Relaxed structures from a DFT study of F on S's site in CdS (F-43m)

They can include metastable forms and reference structures, such as a clean host or a free molecule. Learned potentials proposed many of the starting structures, and made any amorphous part.

A periodic cell (Cd27FS26, charge +1), relaxed in r2SCAN:
54
Lattice="-8.8163 0 8.8163 0 8.8163 8.8163 -8.8163 8.8163 0" pbc="T T T"
Cd -5.879 2.942 2.938
Cd -2.987 5.927 2.94
Cd -0.312 3.255 3.244
S -4.411 4.407 4.413
S -7.332 7.373 4.353
S -10.311 10.259 4.433
Cd -2.986 2.942 5.922
Cd -5.892 5.884 5.88
Cd -8.779 8.816 5.878
Cd -5.867 11.723 5.878
S -10.251 7.315 7.315
S -4.409 7.341 7.349
S -13.228 10.214 7.346
S -7.345 10.283 7.35
S -10.291 13.224 7.349
S -7.333 4.346 7.38
Cd -8.782 5.886 8.804
Cd -17.542 8.802 8.8
Cd -11.692 8.796 8.792
Cd -5.88 8.82 8.816
Cd -14.667 11.679 8.788
Cd -2.941 11.718 8.801
Cd -8.82 11.76 8.816
Cd -5.857 14.628 8.789
Cd -11.758 14.701 8.831
F -15.891 9.993 10.003
S -13.231 7.341 10.218
S -10.318 4.431 10.254
S -7.346 7.341 10.286
S -10.28 10.274 10.278
S -4.41 10.281 10.283
S -13.258 13.162 10.27
S -7.34 13.211 10.279
S -10.227 16.193 10.269
Cd -5.867 5.884 11.718
Cd -14.673 8.795 11.675
Cd -2.939 8.814 11.713
Cd -11.743 11.75 11.745
Cd -8.81 14.682 11.745
Cd -8.816 8.822 11.752
S -10.287 7.342 13.227
S -13.256 10.263 13.169
S -7.34 10.273 13.216
S -10.27 13.202 13.208
S -13.191 16.131 13.186
S -16.136 13.246 13.253
Cd -5.856 8.793 14.623
Cd -8.818 5.929 14.741
Cd -11.757 8.828 14.696
Cd -8.81 11.75 14.678
Cd -11.738 14.683 14.672
S -13.192 13.185 16.132
S -10.227 10.261 16.195
S -16.096 16.161 16.168

A periodic cell (Cd27FS26, charge -1), relaxed in r2SCAN:
54
Lattice="-8.8163 0 8.8163 0 8.8163 8.8163 -8.8163 8.8163 0" pbc="T T T"
F -7.545 10.091 2.716
Cd -5.88 2.949 2.933
Cd -0.065 2.991 3.044
Cd -5.837 8.752 3.063
S -4.396 4.426 4.385
S -7.355 7.258 4.443
S -10.374 10.298 4.434
Cd -8.829 8.826 5.806
Cd -2.991 2.967 5.926
Cd -5.858 5.843 5.93
S -7.34 4.376 7.345
S -10.297 7.344 7.322
S -13.274 10.307 7.341
S -7.358 10.287 7.307
S -4.382 7.348 7.358
S -10.297 13.258 7.351
Cd -8.799 5.873 8.768
Cd -5.881 8.833 8.789
Cd -11.78 8.852 8.76
Cd -8.821 11.77 8.787
Cd -15.148 11.32 8.932
Cd -11.736 14.73 8.902
Cd -17.118 9.341 8.975
S -13.367 13.102 10.101
S -10.142 16.33 10.137
S -10.268 4.394 10.273
S -13.254 7.38 10.27
S -7.354 7.354 10.261
S -10.294 10.287 10.258
S -4.41 10.298 10.263
S -7.342 13.228 10.265
Cd -11.834 11.806 11.647
Cd -5.847 5.823 11.65
Cd -11.755 5.899 11.713
Cd -8.814 8.842 11.743
Cd -2.877 8.8 11.662
Cd -8.857 14.773 11.657
S -10.314 13.244 13.12
S -13.215 16.149 13.118
S -10.285 7.346 13.203
S -13.174 10.299 13.233
S -7.348 10.297 13.221
S -16.158 13.278 13.229
Cd -11.762 14.708 14.634
Cd -8.803 5.945 14.734
Cd -11.698 8.83 14.732
Cd -14.692 11.768 14.656
Cd -8.861 11.809 14.665
Cd -14.657 17.614 14.657
S -13.219 13.24 16.145
S -10.236 10.289 16.175
S -16.162 16.231 16.168
Cd -11.738 11.745 17.584
Cd -14.724 14.725 17.585

A periodic cell (Cd27FS26, atomic moments summing to 0.5 μB), relaxed in r2SCAN:
54
Lattice="-8.8163 0 8.8163 0 8.8163 8.8163 -8.8163 8.8163 0" pbc="T T T"
Cd -2.941 0.014 2.943
Cd -5.873 2.954 2.941
Cd -8.814 5.884 2.939
S -4.403 4.41 4.411
S -7.345 7.376 4.384
S -10.25 10.29 4.375
Cd -5.868 0.012 5.87
Cd -8.809 2.952 5.876
Cd -11.752 5.886 5.877
Cd -5.887 5.887 5.88
Cd -8.817 8.833 5.881
Cd -11.753 11.746 5.877
S -10.281 7.343 7.347
S -7.345 10.287 7.348
S -10.287 13.231 7.345
S -7.338 4.374 7.381
S -4.408 7.35 7.351
S -13.254 10.29 7.379
Cd -11.751 2.951 8.82
Cd -14.691 5.883 8.815
Cd -8.811 5.886 8.818
Cd -11.747 8.832 8.81
Cd -5.88 8.831 8.819
Cd -8.82 11.772 8.809
Cd -11.754 14.706 8.833
Cd -17.561 8.894 8.884
Cd -14.793 11.657 8.911
S -10.247 4.375 10.291
S -7.345 7.346 10.287
S -13.245 7.374 10.283
F -16.148 10.181 10.284
S -10.283 10.289 10.284
S -4.404 10.287 10.287
S -13.259 13.188 10.275
S -7.345 13.224 10.285
S -10.253 16.194 10.289
Cd -11.749 5.887 11.742
Cd -5.881 5.88 11.748
Cd -14.754 8.885 11.69
Cd -17.533 11.658 11.654
Cd -11.758 11.767 11.746
Cd -8.813 8.831 11.75
S -10.278 7.35 13.223
S -13.25 10.288 13.2
S -7.342 10.286 13.225
S -16.169 13.189 13.188
S -10.286 13.22 13.222
S -13.222 16.153 13.221
Cd -11.754 8.83 14.693
Cd -14.701 11.767 14.691
Cd -17.615 14.705 14.693
S -10.256 10.288 16.187
S -13.221 13.22 16.161
S -16.157 16.193 16.19

A periodic cell (Cd27FS26, charge +1), relaxed in r2SCAN:
54
Lattice="-8.8163 0 8.8163 0 8.8163 8.8163 -8.8163 8.8163 0" pbc="T T T"
Cd -8.807 5.89 2.917
Cd -0.261 3.216 3.165
S -7.334 7.399 4.33
S -4.42 4.421 4.392
S -10.309 10.279 4.403
Cd -8.811 2.966 5.847
Cd -2.989 2.968 5.902
Cd -5.905 5.896 5.865
Cd -8.786 8.834 5.855
Cd -5.875 11.742 5.87
S -10.261 7.338 7.295
S -4.425 7.362 7.335
S -13.243 10.254 7.344
S -7.362 10.304 7.334
S -10.302 13.254 7.33
S -7.336 4.36 7.375
Cd -8.797 5.902 8.78
Cd -2.978 5.889 8.815
Cd -11.715 8.816 8.773
Cd -5.9 8.838 8.8
Cd -14.717 11.661 8.833
Cd -8.841 11.784 8.794
Cd -2.972 11.755 8.792
F -15.931 10.131 10.084
S -10.32 4.439 10.235
S -13.251 7.379 10.223
S -7.367 7.361 10.268
S -10.299 10.296 10.259
S -4.432 10.302 10.265
S -13.278 13.181 10.266
S -7.356 13.232 10.256
S -10.27 16.198 10.274
Cd -14.746 8.878 11.618
Cd -11.81 5.945 11.743
Cd -5.889 5.913 11.706
Cd -8.835 8.845 11.732
Cd -2.971 8.85 11.712
Cd -11.752 11.778 11.734
Cd -5.896 11.783 11.74
S -13.276 10.287 13.146
S -10.29 7.357 13.214
S -7.357 10.293 13.2
S -16.141 13.246 13.228
S -10.277 13.231 13.196
S -13.219 16.158 13.18
Cd -5.87 8.835 14.621
Cd -8.816 5.935 14.714
Cd -11.789 8.844 14.66
Cd -11.752 14.709 14.657
S -13.214 13.218 16.117
S -10.271 10.301 16.161
S -16.114 16.189 16.166
Cd -8.857 8.766 17.539
Cd -14.679 14.662 17.609

A periodic cell (Cd27FS26, charge +1), relaxed in r2SCAN:
54
Lattice="-8.8163 0 8.8163 0 8.8163 8.8163 -8.8163 8.8163 0" pbc="T T T"
Cd -2.949 2.965 0.019
Cd -5.871 5.893 0.029
Cd -5.871 2.963 2.925
Cd -2.973 0.022 2.957
Cd -8.81 5.86 2.958
S -4.404 4.415 4.408
S -7.372 7.387 4.386
S -10.254 10.265 4.389
Cd -2.897 2.957 5.837
Cd -5.865 5.941 5.835
Cd -11.757 5.898 5.894
Cd -8.828 8.822 5.918
S -7.367 4.434 7.327
S -13.213 10.273 7.336
S -7.346 10.296 7.346
S -10.288 13.248 7.34
S -10.299 7.346 7.38
S -4.395 7.356 7.35
Cd -5.662 3.174 8.597
Cd -0.092 8.746 8.74
Cd -8.823 5.902 8.845
Cd -2.912 5.923 8.829
Cd -5.878 8.841 8.807
Cd -8.816 11.783 8.799
Cd -11.748 8.836 8.851
S -10.24 4.366 10.308
S -13.269 7.402 10.311
S -7.336 7.356 10.282
S -10.277 10.308 10.283
S -4.407 10.287 10.286
S -13.209 13.239 10.315
S -7.353 13.231 10.285
S -10.259 16.193 10.332
F -16.251 10.215 10.558
Cd -11.75 5.896 11.749
Cd -8.814 8.836 11.738
Cd -14.79 8.879 11.716
Cd -17.577 11.682 11.73
Cd -5.896 5.91 11.766
Cd -11.738 11.752 11.774
S -10.276 7.359 13.22
S -13.272 10.294 13.191
S -7.345 10.3 13.209
S -16.156 13.185 13.193
S -10.298 13.231 13.24
S -13.23 16.158 13.241
Cd -8.802 5.883 14.669
Cd -11.772 8.838 14.666
Cd -5.894 8.844 14.663
Cd -14.68 11.783 14.718
Cd -8.813 11.761 14.667
S -10.275 10.313 16.177
S -13.221 13.242 16.187
S -16.144 16.188 16.183

A periodic cell (Cd27FS26, atomic moments summing to 0.5 μB), relaxed in r2SCAN:
54
Lattice="-8.8163 0 8.8163 0 8.8163 8.8163 -8.8163 8.8163 0" pbc="T T T"
Cd -5.862 2.941 2.93
S -4.4 4.403 4.406
S -7.328 7.363 4.36
S -10.272 10.276 4.392
Cd -8.793 2.928 5.866
Cd -5.892 5.877 5.872
Cd -8.797 8.816 5.859
Cd -11.776 11.741 5.891
S -10.258 7.317 7.325
S -4.402 7.333 7.339
S -7.338 10.277 7.336
S -10.29 13.224 7.334
S -7.32 4.348 7.371
S -13.251 10.264 7.369
Cd -8.791 5.859 8.802
Cd -11.739 8.799 8.787
Cd -5.874 8.816 8.807
Cd -8.819 11.76 8.796
Cd -11.757 14.693 8.833
Cd -17.548 8.876 8.872
Cd -14.77 11.643 8.893
F -15.987 10.061 10.107
S -10.275 4.39 10.277
S -7.337 7.328 10.278
S -13.249 7.36 10.262
S -10.279 10.265 10.265
S -4.396 10.272 10.276
S -13.25 13.164 10.264
S -7.332 13.207 10.267
S -10.238 16.179 10.266
Cd -8.806 2.933 11.741
Cd -11.777 5.9 11.739
Cd -8.812 8.811 11.741
Cd -2.922 8.813 11.732
Cd -14.75 8.876 11.663
Cd -11.744 11.748 11.737
Cd -14.679 14.681 11.733
Cd -8.8 14.687 11.736
S -10.283 7.333 13.22
S -13.241 10.262 13.177
S -7.33 10.265 13.207
S -16.154 13.207 13.21
S -10.259 13.196 13.205
S -13.2 16.137 13.2
Cd -11.754 8.824 14.686
Cd -14.683 11.742 14.673
Cd -17.614 14.72 14.712
Cd -11.735 14.678 14.671
Cd -14.673 17.619 14.666
S -13.198 13.191 16.143
S -10.24 10.259 16.176
S -16.139 16.184 16.187
Cd -11.734 11.734 17.621
Cd -14.674 14.672 17.606

A periodic cell (Cd27FS26, charge -1), relaxed in r2SCAN:
54
Lattice="-8.8163 0 8.8163 0 8.8163 8.8163 -8.8163 8.8163 0" pbc="T T T"
Cd -8.812 5.927 2.945
Cd -2.864 0.128 2.968
Cd -5.856 2.997 2.957
Cd -2.873 5.848 2.979
Cd -5.8 8.721 2.972
S -10.153 10.476 4.284
S -7.345 7.368 4.446
S -4.383 4.418 4.457
Cd -8.843 8.947 5.818
Cd -8.775 3.021 5.907
Cd -5.873 5.877 5.934
Cd -11.744 5.961 5.877
Cd -14.649 8.924 5.95
Cd -11.765 11.684 5.915
S -10.289 7.465 7.334
S -7.332 10.342 7.342
S -10.305 13.238 7.348
S -7.314 4.42 7.413
S -4.393 7.392 7.357
S -13.37 10.454 7.507
Cd -11.705 3.021 8.835
Cd -14.665 5.947 8.809
Cd -8.835 5.937 8.791
Cd -2.967 5.883 8.839
Cd -11.821 8.927 8.799
Cd -5.87 8.877 8.824
Cd -8.81 11.815 8.822
Cd -15.19 11.603 9.33
F -15.793 9.204 9.962
S -10.232 4.439 10.308
S -13.124 7.309 10.295
S -7.337 7.393 10.29
S -10.283 10.333 10.296
S -4.386 10.344 10.284
S -13.276 13.239 10.267
S -7.324 13.275 10.291
S -10.288 16.199 10.293
Cd -17.194 11.638 11.316
Cd -11.783 11.831 11.732
Cd -5.845 5.937 11.783
Cd -8.807 8.867 11.764
S -10.277 7.39 13.245
S -13.236 10.309 13.207
S -7.332 10.331 13.24
S -16.176 13.255 13.178
S -10.286 13.256 13.235
S -13.192 16.28 13.232
Cd -8.821 5.855 14.659
Cd -11.744 8.876 14.705
Cd -14.71 11.84 14.655
S -13.197 13.254 16.148
S -16.141 16.14 16.092
S -10.241 10.313 16.188
Cd -17.615 17.579 17.585

A periodic cell (Cd27FS26, charge -1), relaxed in r2SCAN:
54
Lattice="-8.8163 0 8.8163 0 8.8163 8.8163 -8.8163 8.8163 0" pbc="T T T"
F -7.59 10.026 2.578
Cd -5.87 2.945 2.942
Cd -8.868 11.771 3.049
Cd -5.855 8.758 3.053
S -4.382 4.416 4.387
S -7.353 7.256 4.449
S -10.346 10.262 4.454
Cd -2.977 2.953 5.921
Cd -5.852 5.836 5.927
Cd -8.819 8.795 5.856
S -7.326 4.36 7.339
S -10.288 7.309 7.343
S -13.25 10.274 7.318
S -7.343 10.267 7.329
S -10.276 13.234 7.349
S -4.38 7.335 7.362
Cd -8.776 5.841 8.778
Cd -11.776 8.838 8.76
Cd -5.869 8.814 8.813
Cd -8.812 11.757 8.801
Cd -15.141 11.277 8.946
Cd -11.728 14.707 8.893
Cd -17.113 9.316 9.002
S -13.356 13.076 10.099
S -10.128 16.301 10.137
S -10.25 4.372 10.287
S -7.347 7.33 10.274
S -13.245 7.366 10.277
S -10.289 10.266 10.26
S -4.397 10.28 10.281
S -7.329 13.216 10.268
Cd -14.653 14.611 11.65
Cd -11.744 5.891 11.718
Cd -8.807 8.829 11.744
Cd -11.831 11.784 11.651
Cd -8.846 14.753 11.669
Cd -11.673 17.602 11.669
S -10.301 13.211 13.121
S -13.187 16.108 13.115
S -10.28 7.337 13.207
S -13.189 10.287 13.232
S -7.334 10.274 13.217
S -16.142 13.238 13.233
Cd -11.738 14.68 14.642
Cd -14.642 17.585 14.641
Cd -11.706 8.826 14.731
Cd -14.674 11.761 14.693
Cd -8.841 11.781 14.674
Cd -17.613 14.746 14.729
S -10.23 10.265 16.179
S -13.192 13.218 16.164
S -16.148 16.202 16.162
Cd -11.713 11.722 17.606
Cd -14.706 14.714 17.59

A periodic cell (Cd64FS63, charge +1), relaxed in r2SCAN:
128
Lattice="-11.755 0 11.755 0 11.755 11.755 -11.755 11.755 0" pbc="T T T"
Cd -5.891 2.945 2.945
Cd -2.994 5.931 2.948
Cd -5.895 8.831 2.939
Cd -0.314 3.258 3.252
S -10.294 10.34 4.345
S -4.411 4.41 4.413
S -7.359 7.352 4.402
S -13.256 13.201 4.439
Cd -2.993 2.949 5.931
Cd -5.896 5.889 5.889
Cd -0.009 5.932 5.932
Cd -8.831 8.838 5.857
Cd -2.951 8.832 5.887
Cd -11.733 11.754 5.9
Cd -8.811 14.672 5.901
S -10.277 7.34 7.344
S -13.213 10.279 7.331
S -7.357 10.291 7.34
S -13.23 16.165 7.348
S -7.359 4.398 7.356
S -4.414 7.348 7.352
S -16.182 13.205 7.366
S -10.29 13.227 7.356
Cd -5.893 2.94 8.83
Cd -8.831 5.857 8.838
Cd -2.951 5.889 8.833
Cd -11.75 8.815 8.811
Cd -5.885 8.822 8.823
Cd -0.002 8.832 8.832
Cd -14.673 11.75 8.81
Cd -8.817 11.754 8.827
Cd -11.764 14.701 8.827
Cd -5.875 14.687 8.812
Cd -8.81 17.611 8.809
S -10.295 4.341 10.342
S -13.215 7.33 10.278
S -7.358 7.335 10.296
S -16.139 10.262 10.265
S -10.291 10.281 10.285
S -4.401 10.291 10.295
S -19.101 13.17 10.284
S -13.224 13.218 10.284
S -7.347 13.226 10.284
S -16.173 16.153 10.297
S -10.282 16.159 10.283
S -13.218 19.106 10.297
Cd -11.734 5.904 11.748
Cd -14.674 8.81 11.749
Cd -23.414 11.746 11.746
Cd -17.577 11.734 11.734
Cd -20.552 14.61 11.734
Cd -2.964 14.67 11.746
Cd -5.871 17.611 11.749
Cd -8.796 20.512 11.732
Cd -8.817 8.828 11.753
Cd -11.754 11.757 11.757
Cd -5.891 11.753 11.752
Cd -14.686 14.692 11.753
Cd -8.82 14.691 11.757
Cd -17.654 17.612 11.768
Cd -11.756 17.621 11.753
Cd -14.672 20.595 11.768
F -21.784 12.952 12.962
S -13.259 4.439 13.198
S -16.184 7.364 13.208
S -10.292 7.351 13.229
S -19.102 10.282 13.174
S -13.224 10.28 13.221
S -7.347 10.28 13.228
S -16.16 13.212 13.217
S -10.285 13.219 13.223
S -4.418 13.226 13.228
S -19.159 16.095 13.233
S -13.223 16.155 13.223
S -7.345 16.159 13.22
S -16.159 19.095 13.214
S -10.279 19.092 13.216
S -13.157 22.096 13.23
Cd -20.557 11.738 14.607
Cd -8.81 5.903 14.671
Cd -11.763 8.828 14.699
Cd -5.873 8.815 14.686
Cd -14.686 11.753 14.692
Cd -8.82 11.757 14.691
Cd -2.961 11.752 14.669
Cd -17.609 14.688 14.689
Cd -11.753 14.69 14.69
Cd -14.69 17.627 14.687
Cd -8.816 17.623 14.693
Cd -11.751 20.547 14.688
S -19.16 13.227 16.099
S -13.229 7.343 16.167
S -16.172 10.292 16.156
S -10.283 10.279 16.162
S -13.223 13.219 16.159
S -7.346 13.217 16.162
S -22.015 16.194 16.197
S -16.164 16.152 16.157
S -10.285 16.156 16.16
S -19.094 19.084 16.152
S -13.218 19.098 16.156
S -16.146 22.033 16.15
Cd -8.811 8.81 17.61
Cd -17.655 11.766 17.611
Cd -11.756 11.753 17.621
Cd -5.87 11.75 17.609
Cd -14.69 14.687 17.627
Cd -8.815 14.693 17.623
Cd -17.624 17.631 17.628
Cd -11.75 17.628 17.627
Cd -14.688 20.568 17.626
S -13.218 10.292 19.109
S -16.159 13.209 19.099
S -10.279 13.212 19.096
S -19.094 16.15 19.085
S -13.219 16.152 19.102
S -22.023 19.119 19.123
S -16.151 19.092 19.091
S -19.08 22.016 19.075
Cd -8.796 11.732 20.511
Cd -11.751 14.688 20.546
Cd -14.672 11.766 20.593
Cd -14.69 17.63 20.563
Cd -17.618 20.559 20.557
S -16.148 16.15 22.032
S -19.08 19.073 22.019
S -21.99 22.036 22.039
S -13.159 13.226 22.098

A periodic cell (Cd64FS63, charge -1), relaxed in r2SCAN:
128
Lattice="-11.755 0 11.755 0 11.755 11.755 -11.755 11.755 0" pbc="T T T"
F -10.487 13.013 2.732
Cd -11.82 14.726 3.049
Cd -8.78 11.682 3.064
S -4.411 4.415 4.398
S -7.341 7.343 4.397
S -10.294 10.194 4.46
S -13.31 13.22 4.455
Cd -11.758 11.756 5.821
Cd -2.985 2.954 5.915
Cd -5.876 5.882 5.876
Cd -8.804 8.769 5.918
S -7.344 4.411 7.333
S -4.406 7.35 7.347
S -13.23 10.282 7.329
S -10.295 13.216 7.322
S -10.296 7.313 7.361
S -7.331 10.273 7.355
S -16.196 13.219 7.361
S -13.236 16.181 7.354
Cd -5.919 2.933 8.845
Cd -11.784 2.961 8.83
Cd -8.825 5.84 8.844
Cd -2.944 5.9 8.845
Cd -11.771 8.807 8.801
Cd -5.859 8.814 8.846
Cd -20.553 11.734 8.819
Cd -14.707 11.744 8.8
Cd -8.823 11.755 8.795
Cd -11.759 14.691 8.794
S -10.272 4.379 10.289
S -13.234 7.334 10.283
S -7.346 7.334 10.289
S -16.177 10.277 10.282
S -10.293 10.281 10.267
S -4.385 10.292 10.296
S -19.137 13.239 10.285
S -13.229 13.217 10.267
S -7.35 13.223 10.267
S -16.177 16.166 10.288
S -10.287 16.16 10.267
S -13.219 19.127 10.294
Cd -11.73 5.847 11.719
Cd -14.699 8.815 11.744
Cd -8.825 8.809 11.74
Cd -17.669 11.784 11.716
Cd -11.76 11.753 11.741
Cd -5.872 11.762 11.743
Cd -14.706 14.688 11.739
Cd -8.817 14.696 11.742
Cd -11.753 17.641 11.741
Cd -17.713 17.556 11.789
Cd -14.594 20.675 11.802
Cd -23.003 12.264 11.937
Cd -21.029 14.243 11.884
S -19.277 15.993 13.089
S -13.039 22.229 13.109
S -13.199 4.378 13.222
S -16.166 7.346 13.225
S -10.293 7.34 13.21
S -19.135 10.312 13.22
S -13.228 10.284 13.216
S -7.351 10.284 13.206
S -16.174 13.218 13.207
S -10.288 13.222 13.211
S -4.407 13.227 13.214
S -13.228 16.159 13.204
S -7.35 16.162 13.218
S -16.16 19.109 13.155
S -10.287 19.105 13.212
Cd -8.793 5.815 14.608
Cd -17.702 14.723 14.606
Cd -11.787 20.636 14.617
Cd -14.632 23.486 14.618
Cd -14.681 5.866 14.674
Cd -17.649 8.834 14.674
Cd -11.753 8.812 14.683
Cd -5.867 8.803 14.658
Cd -14.705 11.763 14.68
Cd -8.815 11.754 14.684
Cd -11.761 14.699 14.682
Cd -5.873 14.691 14.686
Cd -14.714 17.646 14.656
Cd -8.825 17.642 14.683
S -13.227 13.221 16.15
S -16.193 16.154 16.102
S -19.11 19.074 16.104
S -13.228 19.12 16.105
S -16.144 22.04 16.106
S -13.228 7.345 16.155
S -16.165 10.281 16.154
S -10.29 10.286 16.152
S -19.063 13.232 16.179
S -7.351 13.226 16.154
S -22.034 16.199 16.176
S -10.286 16.16 16.152
Cd -11.753 5.904 17.647
Cd -14.69 8.823 17.631
Cd -8.812 8.795 17.595
Cd -5.858 11.749 17.596
Cd -17.608 11.756 17.65
Cd -11.747 11.769 17.64
Cd -20.578 14.69 17.608
Cd -14.72 14.702 17.595
Cd -8.828 14.688 17.642
Cd -17.64 17.627 17.598
Cd -11.768 17.654 17.596
Cd -14.693 20.575 17.601
S -13.223 10.287 19.093
S -16.141 13.226 19.11
S -10.289 13.226 19.112
S -19.102 16.163 19.09
S -13.239 16.169 19.057
S -22.04 19.125 19.11
S -16.168 19.097 19.07
S -19.095 22.026 19.055
Cd -14.696 17.63 20.548
Cd -17.638 20.572 20.547
Cd -11.733 8.872 20.607
Cd -14.645 11.777 20.606
Cd -17.624 14.702 20.562
Cd -20.567 17.644 20.561
S -16.155 16.165 22.04
S -19.1 19.11 22.039
S -13.178 13.205 22.068
S -22.055 22.092 22.064
Cd -14.665 14.663 23.476
Cd -17.634 17.634 23.502
Cd -20.607 20.601 23.474

A periodic cell (Cd64FS63, atomic moments summing to 0.5 μB), relaxed in r2SCAN:
128
Lattice="-11.755 0 11.755 0 11.755 11.755 -11.755 11.755 0" pbc="T T T"
Cd -5.877 5.876 0.006
Cd -2.918 5.856 2.936
S -4.403 4.402 4.403
S -7.351 7.35 4.403
S -10.295 10.322 4.37
S -13.187 13.209 4.371
Cd -5.876 0.004 5.879
Cd -11.749 5.876 5.878
Cd -5.877 5.875 5.877
Cd -14.694 8.815 5.878
Cd -8.82 8.83 5.863
Cd -2.938 8.814 5.877
Cd -11.756 11.749 5.897
Cd -5.895 11.755 5.859
Cd -14.675 14.687 5.86
Cd -8.813 14.692 5.893
Cd -11.753 17.612 5.857
S -10.278 7.343 7.35
S -4.408 7.346 7.347
S -7.352 10.29 7.345
S -16.163 13.231 7.347
S -13.219 16.157 7.343
S -7.351 4.402 7.351
S -13.227 10.281 7.351
S -10.285 13.224 7.354
Cd -14.694 5.877 8.815
Cd -8.818 5.857 8.835
Cd -17.632 8.815 8.816
Cd -11.75 8.814 8.816
Cd -5.878 8.814 8.816
Cd -14.695 11.76 8.815
Cd -8.817 11.753 8.823
Cd -2.922 11.754 8.832
Cd -17.65 14.687 8.834
Cd -11.757 14.694 8.823
Cd -5.878 14.686 8.816
Cd -14.694 17.63 8.816
Cd -8.822 17.631 8.815
S -10.296 4.366 10.325
S -13.226 7.347 10.284
S -7.353 7.343 10.291
S -16.16 10.281 10.284
S -10.289 10.286 10.289
S -4.406 10.29 10.291
S -19.139 13.209 10.323
S -13.222 13.22 10.288
S -7.349 13.225 10.289
S -16.168 16.157 10.291
S -10.283 16.159 10.288
S -13.22 19.104 10.29
Cd -11.757 5.891 11.752
Cd -14.694 8.814 11.76
Cd -8.816 8.821 11.755
Cd -23.455 11.8 11.809
Cd -17.613 11.75 11.754
Cd -11.754 11.756 11.757
Cd -5.885 11.753 11.756
Cd -20.617 14.642 11.802
Cd -14.688 14.694 11.753
Cd -8.818 14.691 11.757
Cd -2.955 14.692 11.751
Cd -17.653 17.612 11.758
Cd -11.756 17.626 11.754
Cd -14.68 20.584 11.759
Cd -8.814 20.553 11.752
S -13.185 4.366 13.212
S -16.16 7.343 13.232
S -10.287 7.353 13.223
S -19.139 10.322 13.214
S -13.222 10.286 13.221
S -7.349 10.285 13.227
F -22.039 13.193 13.222
S -16.155 13.223 13.225
S -10.286 13.222 13.225
S -4.416 13.224 13.224
S -19.141 16.122 13.236
S -13.222 16.159 13.227
S -7.349 16.16 13.222
S -16.167 19.098 13.216
S -10.285 19.094 13.224
S -13.187 22.076 13.233
Cd -20.628 11.804 14.636
Cd -8.814 5.894 14.695
Cd -17.646 8.83 14.689
Cd -11.755 8.821 14.694
Cd -5.877 8.813 14.688
Cd -2.958 11.75 14.694
Cd -14.687 11.753 14.693
Cd -8.817 11.755 14.693
Cd -23.466 14.645 14.651
Cd -17.616 14.693 14.696
Cd -11.753 14.691 14.691
Cd -5.883 14.694 14.696
Cd -14.695 17.631 14.687
Cd -8.815 17.626 14.695
Cd -11.757 20.552 14.696
S -19.143 13.23 16.121
S -22.028 16.123 16.124
S -13.218 7.343 16.157
S -16.165 10.29 16.158
S -10.282 10.285 16.16
S -13.222 13.225 16.16
S -7.349 13.22 16.161
S -16.161 16.163 16.165
S -10.288 16.16 16.161
S -19.1 19.102 16.165
S -13.227 19.096 16.165
S -16.167 22.036 16.165
Cd -8.822 8.814 17.633
Cd -11.754 11.753 17.625
Cd -14.694 14.686 17.631
Cd -8.814 14.694 17.626
Cd -17.632 17.632 17.633
S -13.219 10.29 19.103
S -16.164 13.216 19.101
S -10.287 13.224 19.094
S -19.1 16.162 19.104
S -13.227 16.162 19.099
S -22.048 19.098 19.098
S -16.164 19.101 19.102
S -19.1 22.036 19.098
Cd -8.816 11.75 20.552
Cd -11.758 14.692 20.555
Cd -23.507 20.584 20.584
S -16.165 16.162 22.038
S -19.099 19.097 22.038
S -13.184 13.229 22.081
S -22.031 22.075 22.075

A periodic cell (Cd27FS26, charge +1), relaxed in r2SCAN:
54
Lattice="-8.8163 0 8.8163 0 8.8163 8.8163 -8.8163 8.8163 0" pbc="T T T"
Cd -5.885 2.966 2.945
Cd -0.176 3.13 3.093
Cd -5.722 8.682 3.087
S -4.413 4.429 4.414
S -7.37 7.359 4.402
S -10.299 10.284 4.405
Cd -2.977 2.955 5.904
Cd -5.894 5.878 5.909
Cd -8.815 8.851 5.896
Cd -5.889 11.766 5.906
S -10.295 7.357 7.328
S -10.298 13.238 7.347
S -7.375 4.385 7.368
S -4.413 7.358 7.353
S -13.266 10.275 7.362
S -7.354 10.299 7.358
Cd -8.764 0.078 8.818
Cd -5.935 2.901 8.809
Cd -8.818 5.92 8.8
Cd -2.946 5.899 8.831
Cd -5.886 8.834 8.825
Cd -11.735 8.851 8.798
Cd -8.828 11.784 8.82
Cd -2.977 11.763 8.801
Cd -5.897 14.691 8.801
F -16.167 10.292 10.002
S -13.235 7.364 10.249
S -10.302 4.42 10.251
S -7.359 7.355 10.283
S -10.292 10.296 10.283
S -4.421 10.305 10.286
S -13.281 13.188 10.256
S -7.347 13.236 10.284
S -10.246 16.227 10.258
Cd -5.88 5.899 11.723
Cd -2.954 8.832 11.721
Cd -11.756 11.789 11.721
Cd -8.83 14.712 11.72
Cd -11.767 5.906 11.753
Cd -8.824 8.839 11.751
S -10.292 7.358 13.229
S -13.222 10.32 13.224
S -7.356 10.298 13.217
S -16.15 13.238 13.231
S -10.298 13.247 13.195
S -13.225 16.167 13.192
Cd -5.878 8.826 14.648
Cd -8.821 5.926 14.726
Cd -11.735 8.841 14.726
Cd -8.834 11.785 14.653
Cd -11.763 14.718 14.671
S -13.226 13.245 16.15
S -10.257 10.322 16.188
S -16.147 16.211 16.184
